Relaxed structures: C6H5NO2

Hydrostatic pressure was applied to C6H5NO2. The atoms and the lattice relaxed at each pressure.

C6H5NO2 (P-1), relaxed in HSE06+D3 (VASP) (doubtful: two programs disagree under rVV10):
{"group": "P-1", "cell": {"a": 6.329, "b": 7.143, "c": 7.456, "alpha": 103.24, "beta": 114.8, "gamma": 106.83}, "sites": [["C", "2i", 0.0929, 0.2975, 0.6178], ["C", "2i", 0.1314, 0.2871, 0.8114], ["C", "2i", 0.2155, 0.2655, 0.3385], ["C", "2i", 0.2517, 0.2555, 0.5471], ["C", "2i", 0.4429, 0.2053, 0.6733], ["C", "2i", 0.4672, 0.1972, 0.864], ["H", "2i", 0.0163, 0.3215, 0.8766], ["H", "2i", 0.0574, 0.6621, 0.4756], ["H", "2i", 0.3429, 0.2253, 0.1412], ["H", "2i", 0.3828, 0.8371, 0.0312], ["H", "2i", 0.4297, 0.8271, 0.3767], ["N", "2i", 0.3132, 0.2366, 0.9307], ["O", "2i", 0.0548, 0.3176, 0.2305], ["O", "2i", 0.3714, 0.2143, 0.2873]]}

C6H5NO2 (P-1), relaxed in rVV10 (our DFT code) (doubtful: two programs disagree under rVV10):
{"group": "P-1", "cell": {"a": 6.269, "b": 7.037, "c": 7.39, "alpha": 117.58, "beta": 97.83, "gamma": 107.32}, "sites": [["C", "2i", 0.1228, 0.0724, 0.3388], ["C", "2i", 0.2288, 0.47, 0.673], ["C", "2i", 0.2954, 0.2908, 0.5468], ["C", "2i", 0.317, 0.4775, 0.1891], ["C", "2i", 0.3954, 0.6696, 0.863], ["C", "2i", 0.4727, 0.6819, 0.3825], ["H", "2i", 0.0499, 0.4538, 0.6232], ["H", "2i", 0.1356, 0.4481, 0.1235], ["H", "2i", 0.2044, 0.0853, 0.861], ["H", "2i", 0.3493, 0.8108, 0.9673], ["H", "2i", 0.4142, 0.8172, 0.4754], ["N", "2i", 0.3812, 0.3046, 0.0697], ["O", "2i", 0.0876, 0.9251, 0.7116], ["O", "2i", 0.1759, 0.9092, 0.2294]]}

C6H5NO2 (P-1), relaxed in r2SCAN+D3(BJ) (our DFT code) (doubtful: two programs disagree under rVV10):
{"group": "P-1", "cell": {"a": 6.262, "b": 7.015, "c": 7.368, "alpha": 117.33, "beta": 98.28, "gamma": 107.55}, "sites": [["C", "2i", 0.1214, 0.0725, 0.339], ["C", "2i", 0.2292, 0.4685, 0.6729], ["C", "2i", 0.295, 0.291, 0.5474], ["C", "2i", 0.3169, 0.4768, 0.188], ["C", "2i", 0.3971, 0.668, 0.8629], ["C", "2i", 0.4734, 0.681, 0.3814], ["H", "2i", 0.0503, 0.4512, 0.6226], ["H", "2i", 0.1354, 0.4464, 0.1218], ["H", "2i", 0.2033, 0.0855, 0.8612], ["H", "2i", 0.3523, 0.8085, 0.9669], ["H", "2i", 0.4161, 0.8154, 0.4742], ["N", "2i", 0.38, 0.3055, 0.0696], ["O", "2i", 0.0869, 0.9256, 0.713], ["O", "2i", 0.1738, 0.9109, 0.2319]]}

C6H5NO2 (P-1), at 0.5 GPa, relaxed in HSE06+D3 (VASP) (doubtful: two programs disagree under rVV10):
{"group": "P-1", "cell": {"a": 6.244, "b": 7.047, "c": 7.383, "alpha": 118.09, "beta": 98.01, "gamma": 107.24}, "sites": [["C", "2i", 0.1218, 0.0726, 0.3376], ["C", "2i", 0.2282, 0.4692, 0.6724], ["C", "2i", 0.2949, 0.2917, 0.5463], ["C", "2i", 0.3184, 0.4759, 0.1886], ["C", "2i", 0.3952, 0.669, 0.8632], ["C", "2i", 0.4741, 0.681, 0.3826], ["H", "2i", 0.0494, 0.452, 0.622], ["H", "2i", 0.1371, 0.4459, 0.1225], ["H", "2i", 0.205, 0.0848, 0.8616], ["H", "2i", 0.3495, 0.8098, 0.968], ["H", "2i", 0.416, 0.8157, 0.476], ["N", "2i", 0.3826, 0.3047, 0.0698], ["O", "2i", 0.0865, 0.9257, 0.714], ["O", "2i", 0.1751, 0.9105, 0.2295]]}

C6H5NO2 (P-1), at 0.5 GPa, relaxed in rVV10 (our DFT code) (doubtful: two programs disagree under rVV10):
{"group": "P-1", "cell": {"a": 6.206, "b": 6.942, "c": 7.282, "alpha": 116.92, "beta": 97.48, "gamma": 107.67}, "sites": [["C", "2i", 0.1218, 0.0726, 0.3385], ["C", "2i", 0.2271, 0.4708, 0.673], ["C", "2i", 0.2951, 0.291, 0.5469], ["C", "2i", 0.3151, 0.4769, 0.1885], ["C", "2i", 0.3944, 0.6714, 0.8627], ["C", "2i", 0.4713, 0.6819, 0.3822], ["H", "2i", 0.0468, 0.4545, 0.6229], ["H", "2i", 0.1324, 0.4474, 0.1223], ["H", "2i", 0.2069, 0.0852, 0.8631], ["H", "2i", 0.3476, 0.8133, 0.9671], ["H", "2i", 0.4117, 0.8176, 0.4753], ["N", "2i", 0.3806, 0.3032, 0.0696], ["O", "2i", 0.0893, 0.9235, 0.7122], ["O", "2i", 0.175, 0.9078, 0.2291]]}

C6H5NO2 (P-1), at 0.5 GPa, relaxed in r2SCAN+D3(BJ) (our DFT code) (doubtful: two programs disagree under rVV10):
{"group": "P-1", "cell": {"a": 6.188, "b": 6.922, "c": 7.252, "alpha": 116.65, "beta": 97.8, "gamma": 107.99}, "sites": [["C", "2i", 0.1209, 0.0725, 0.3387], ["C", "2i", 0.2276, 0.4691, 0.6726], ["C", "2i", 0.2951, 0.291, 0.5475], ["C", "2i", 0.3146, 0.4764, 0.1873], ["C", "2i", 0.3958, 0.6693, 0.8626], ["C", "2i", 0.4712, 0.6811, 0.3813], ["H", "2i", 0.0471, 0.4515, 0.6218], ["H", "2i", 0.1317, 0.4458, 0.1203], ["H", "2i", 0.2055, 0.086, 0.8637], ["H", "2i", 0.35, 0.8105, 0.9665], ["H", "2i", 0.4125, 0.8157, 0.474], ["N", "2i", 0.3793, 0.3042, 0.0697], ["O", "2i", 0.0887, 0.9246, 0.7139], ["O", "2i", 0.174, 0.9099, 0.2313]]}

C6H5NO2 (P-1), at 1 GPa, relaxed in HSE06+D3 (VASP) (doubtful: two programs disagree under rVV10):
{"group": "P-1", "cell": {"a": 6.2, "b": 6.952, "c": 7.265, "alpha": 117.4, "beta": 97.86, "gamma": 107.38}, "sites": [["C", "2i", 0.1208, 0.0718, 0.337], ["C", "2i", 0.2268, 0.469, 0.6727], ["C", "2i", 0.2945, 0.2906, 0.5462], ["C", "2i", 0.3173, 0.4765, 0.189], ["C", "2i", 0.3941, 0.6695, 0.8632], ["C", "2i", 0.473, 0.6818, 0.3834], ["H", "2i", 0.0468, 0.4515, 0.6224], ["H", "2i", 0.1348, 0.4461, 0.1227], ["H", "2i", 0.2066, 0.0853, 0.8627], ["H", "2i", 0.3475, 0.8106, 0.9684], ["H", "2i", 0.4138, 0.8169, 0.4773], ["N", "2i", 0.3823, 0.3045, 0.0701], ["O", "2i", 0.0882, 0.9256, 0.7143], ["O", "2i", 0.1742, 0.9085, 0.2284]]}

C6H5NO2 (P-1), at 1 GPa, relaxed in rVV10 (our DFT code) (doubtful: two programs disagree under rVV10):
{"group": "P-1", "cell": {"a": 6.139, "b": 6.893, "c": 7.203, "alpha": 116.57, "beta": 96.84, "gamma": 108.17}, "sites": [["C", "2i", 0.1205, 0.0712, 0.3373], ["C", "2i", 0.2249, 0.4699, 0.6716], ["C", "2i", 0.2943, 0.2896, 0.5462], ["C", "2i", 0.3143, 0.4777, 0.1884], ["C", "2i", 0.3923, 0.6714, 0.8613], ["C", "2i", 0.4705, 0.6835, 0.3823], ["H", "2i", 0.0432, 0.4532, 0.6207], ["H", "2i", 0.1305, 0.4479, 0.121], ["H", "2i", 0.2098, 0.0877, 0.8673], ["H", "2i", 0.3446, 0.814, 0.9651], ["H", "2i", 0.4096, 0.8194, 0.475], ["N", "2i", 0.381, 0.3032, 0.0707], ["O", "2i", 0.0909, 0.9237, 0.7153], ["O", "2i", 0.1743, 0.905, 0.2288]]}

C6H5NO2 (P-1), at 1 GPa, relaxed in r2SCAN+D3(BJ) (our DFT code) (doubtful: two programs disagree under rVV10):
{"group": "P-1", "cell": {"a": 6.123, "b": 6.859, "c": 7.167, "alpha": 116.22, "beta": 97.24, "gamma": 108.43}, "sites": [["C", "2i", 0.1201, 0.072, 0.3379], ["C", "2i", 0.2256, 0.4688, 0.672], ["C", "2i", 0.2946, 0.2902, 0.5472], ["C", "2i", 0.3132, 0.4765, 0.1872], ["C", "2i", 0.3943, 0.6701, 0.8617], ["C", "2i", 0.4702, 0.6821, 0.3811], ["H", "2i", 0.0437, 0.4509, 0.6207], ["H", "2i", 0.1291, 0.4457, 0.1196], ["H", "2i", 0.2074, 0.0864, 0.8664], ["H", "2i", 0.3477, 0.8119, 0.9652], ["H", "2i", 0.4102, 0.8171, 0.4737], ["N", "2i", 0.3793, 0.3037, 0.0704], ["O", "2i", 0.0897, 0.9233, 0.7161], ["O", "2i", 0.1732, 0.9075, 0.2313]]}

C6H5NO2 (P-1), at 2 GPa, relaxed in HSE06+D3 (VASP) (doubtful: two programs disagree under rVV10):
{"group": "P-1", "cell": {"a": 6.1, "b": 6.853, "c": 7.111, "alpha": 116.65, "beta": 96.89, "gamma": 108.16}, "sites": [["C", "2i", 0.1214, 0.0729, 0.3381], ["C", "2i", 0.2263, 0.4712, 0.6732], ["C", "2i", 0.2959, 0.2917, 0.5477], ["C", "2i", 0.3133, 0.4749, 0.1865], ["C", "2i", 0.3942, 0.6729, 0.8634], ["C", "2i", 0.4694, 0.6814, 0.3812], ["H", "2i", 0.0445, 0.4538, 0.6219], ["H", "2i", 0.1293, 0.4445, 0.119], ["H", "2i", 0.2078, 0.0843, 0.8646], ["H", "2i", 0.3464, 0.8151, 0.9681], ["H", "2i", 0.4086, 0.8171, 0.4745], ["N", "2i", 0.3801, 0.3016, 0.0692], ["O", "2i", 0.0885, 0.9226, 0.7148], ["O", "2i", 0.1752, 0.9074, 0.2302]]}

C6H5NO2 (P-1), at 2 GPa, relaxed in rVV10 (our DFT code) (doubtful: two programs disagree under rVV10):
{"group": "P-1", "cell": {"a": 6.061, "b": 6.783, "c": 7.069, "alpha": 115.89, "beta": 96.33, "gamma": 108.64}, "sites": [["C", "2i", 0.1185, 0.0699, 0.3359], ["C", "2i", 0.223, 0.4701, 0.6713], ["C", "2i", 0.2938, 0.2886, 0.5456], ["C", "2i", 0.3118, 0.4779, 0.1881], ["C", "2i", 0.3913, 0.6732, 0.8611], ["C", "2i", 0.4688, 0.6848, 0.3829], ["H", "2i", 0.0396, 0.4531, 0.6199], ["H", "2i", 0.1265, 0.4477, 0.1196], ["H", "2i", 0.215, 0.0918, 0.8732], ["H", "2i", 0.343, 0.8171, 0.9653], ["H", "2i", 0.4066, 0.8214, 0.4762], ["N", "2i", 0.3801, 0.3021, 0.0709], ["O", "2i", 0.0935, 0.9232, 0.7173], ["O", "2i", 0.1726, 0.9014, 0.2272]]}

C6H5NO2 (P-1), at 2 GPa, relaxed in r2SCAN+D3(BJ) (our DFT code) (doubtful: two programs disagree under rVV10):
{"group": "P-1", "cell": {"a": 6.031, "b": 6.757, "c": 7.033, "alpha": 115.55, "beta": 96.54, "gamma": 108.96}, "sites": [["C", "2i", 0.1192, 0.0717, 0.3373], ["C", "2i", 0.2239, 0.4696, 0.6718], ["C", "2i", 0.2948, 0.2899, 0.5472], ["C", "2i", 0.3102, 0.4764, 0.1863], ["C", "2i", 0.3933, 0.6722, 0.8612], ["C", "2i", 0.4678, 0.683, 0.3808], ["H", "2i", 0.0401, 0.4515, 0.6198], ["H", "2i", 0.1246, 0.4455, 0.1175], ["H", "2i", 0.2104, 0.0876, 0.8699], ["H", "2i", 0.3457, 0.8153, 0.9647], ["H", "2i", 0.4061, 0.8186, 0.4735], ["N", "2i", 0.3781, 0.3023, 0.0704], ["O", "2i", 0.0915, 0.9217, 0.7173], ["O", "2i", 0.1727, 0.9051, 0.2306]]}
